Relaxed structures: IrNiCu2Al4

One point defect at a time was put into IrNiCu2Al4: Cu-on-Al antisite (site 2 of 3); Ir-on-Ni antisite. The perfect cell has 32 atoms. Its lattice was held, and the atoms relaxed.

A neutral Cu-on-Al antisite (site 2 of 3) in IrNiCu2Al4 (Cmm2), 32-atom cell, relaxed in r2SCAN:
{"group": "Fmm2", "cell": {"a": 10.289, "b": 15.647, "c": 10.289}, "sites": [["Al", "4a", 0, 0, 0.9096], ["Al", "8b", 0.25, 0.25, 0.4097], ["Al", "8c", 0, 0.2495, 0.0939], ["Al", "8d", 0.2472, 0, 0.5919], ["Al", "16e", 0.1241, 0.1205, 0.2507], ["Al", "16e", 0.125, 0.1271, 0.7463], ["Cu", "4a", 0, 0, 0.3959], ["Cu", "16e", 0.1238, 0.1236, 0.5017], ["Cu", "16e", 0.1256, 0.1254, 0.0046], ["Ir", "8c", 0, 0.2485, 0.3452], ["Ir", "8d", 0.2375, 0, 0.8436], ["Ni", "4a", 0, 0, 0.145], ["Ni", "4a", 0, 0, 0.6591], ["Ni", "8b", 0.25, 0.25, 0.1543]]}

A neutral Cu-on-Al antisite (site 2 of 3) in IrNiCu2Al4 (Cmm2), 32-atom cell, relaxed in PBEsol:
{"group": "Fmm2", "cell": {"a": 10.29, "b": 15.603, "c": 10.283}, "sites": [["Al", "4a", 0, 0, 0.9097], ["Al", "8b", 0.25, 0.25, 0.4102], ["Al", "8c", 0, 0.2492, 0.094], ["Al", "8d", 0.2468, 0, 0.5916], ["Al", "16e", 0.1239, 0.1203, 0.251], ["Al", "16e", 0.1251, 0.1271, 0.7462], ["Cu", "4a", 0, 0, 0.396], ["Cu", "16e", 0.1235, 0.1236, 0.5015], ["Cu", "16e", 0.1256, 0.1254, 0.0044], ["Ir", "8c", 0, 0.2485, 0.3457], ["Ir", "8d", 0.2376, 0, 0.8439], ["Ni", "4a", 0, 0, 0.1449], ["Ni", "4a", 0, 0, 0.6581], ["Ni", "8b", 0.25, 0.25, 0.1542]]}

A neutral Cu-on-Al antisite (site 2 of 3) in IrNiCu2Al4 (Cmm2), 32-atom cell, relaxed in r2SCAN+rVV10:
{"group": "Fmm2", "cell": {"a": 10.267, "b": 15.608, "c": 10.267}, "sites": [["Al", "4a", 0, 0, 0.0905], ["Al", "8b", 0.25, 0.25, 0.0902], ["Al", "8c", 0, 0.2495, 0.906], ["Al", "8d", 0.2473, 0, 0.408], ["Al", "16e", 0.1241, 0.1206, 0.7494], ["Al", "16e", 0.125, 0.127, 0.2538], ["Cu", "4a", 0, 0, 0.604], ["Cu", "16e", 0.1237, 0.1235, 0.4983], ["Cu", "16e", 0.1256, 0.1255, 0.9955], ["Ir", "8c", 0, 0.2485, 0.6546], ["Ir", "8d", 0.2379, 0, 0.1562], ["Ni", "4a", 0, 0, 0.3414], ["Ni", "4a", 0, 0, 0.8549], ["Ni", "8b", 0.25, 0.25, 0.3458]]}

A neutral Ir-on-Ni antisite in IrNiCu2Al4 (Cmm2), 32-atom cell, relaxed in r2SCAN:
{"group": "Fmm2", "cell": {"a": 10.289, "b": 15.647, "c": 10.289}, "sites": [["Al", "4a", 0, 0, 0.4125], ["Al", "4a", 0, 0, 0.9062], ["Al", "8b", 0.25, 0.25, 0.4067], ["Al", "8c", 0, 0.2496, 0.5948], ["Al", "8d", 0.248, 0, 0.0923], ["Al", "16e", 0.1247, 0.1248, 0.7478], ["Al", "16e", 0.126, 0.1277, 0.2481], ["Cu", "16e", 0.1255, 0.1253, 0.5038], ["Cu", "16e", 0.126, 0.1262, 0.0005], ["Ir", "4a", 0, 0, 0.1566], ["Ir", "8c", 0, 0.2492, 0.3473], ["Ir", "8d", 0.2453, 0, 0.3449], ["Ni", "4a", 0, 0, 0.6526], ["Ni", "8b", 0.25, 0.25, 0.1498]]}

A neutral Ir-on-Ni antisite in IrNiCu2Al4 (Cmm2), 32-atom cell, relaxed in PBEsol:
{"group": "Fmm2", "cell": {"a": 10.29, "b": 15.603, "c": 10.283}, "sites": [["Al", "4a", 0, 0, 0.4125], ["Al", "4a", 0, 0, 0.9063], ["Al", "8b", 0.25, 0.25, 0.4073], ["Al", "8c", 0, 0.2497, 0.5948], ["Al", "8d", 0.2481, 0, 0.0923], ["Al", "16e", 0.1248, 0.1248, 0.7476], ["Al", "16e", 0.1259, 0.1278, 0.2481], ["Cu", "16e", 0.1254, 0.1253, 0.5035], ["Cu", "16e", 0.1259, 0.126, 0.0004], ["Ir", "4a", 0, 0, 0.1562], ["Ir", "8c", 0, 0.2494, 0.3478], ["Ir", "8d", 0.2454, 0, 0.3453], ["Ni", "4a", 0, 0, 0.6524], ["Ni", "8b", 0.25, 0.25, 0.1496]]}

A neutral Ir-on-Ni antisite in IrNiCu2Al4 (Cmm2), 32-atom cell, relaxed in r2SCAN+rVV10:
{"group": "Fmm2", "cell": {"a": 10.267, "b": 15.608, "c": 10.267}, "sites": [["Al", "4a", 0, 0, 0.0939], ["Al", "4a", 0, 0, 0.5875], ["Al", "8b", 0.25, 0.25, 0.0932], ["Al", "8c", 0, 0.2497, 0.4051], ["Al", "8d", 0.2482, 0, 0.9076], ["Al", "16e", 0.1247, 0.1248, 0.2523], ["Al", "16e", 0.126, 0.1277, 0.7519], ["Cu", "16e", 0.1254, 0.1253, 0.4963], ["Cu", "16e", 0.126, 0.1261, 0.9995], ["Ir", "4a", 0, 0, 0.8435], ["Ir", "8c", 0, 0.2492, 0.6525], ["Ir", "8d", 0.2453, 0, 0.6549], ["Ni", "4a", 0, 0, 0.3475], ["Ni", "8b", 0.25, 0.25, 0.3503]]}
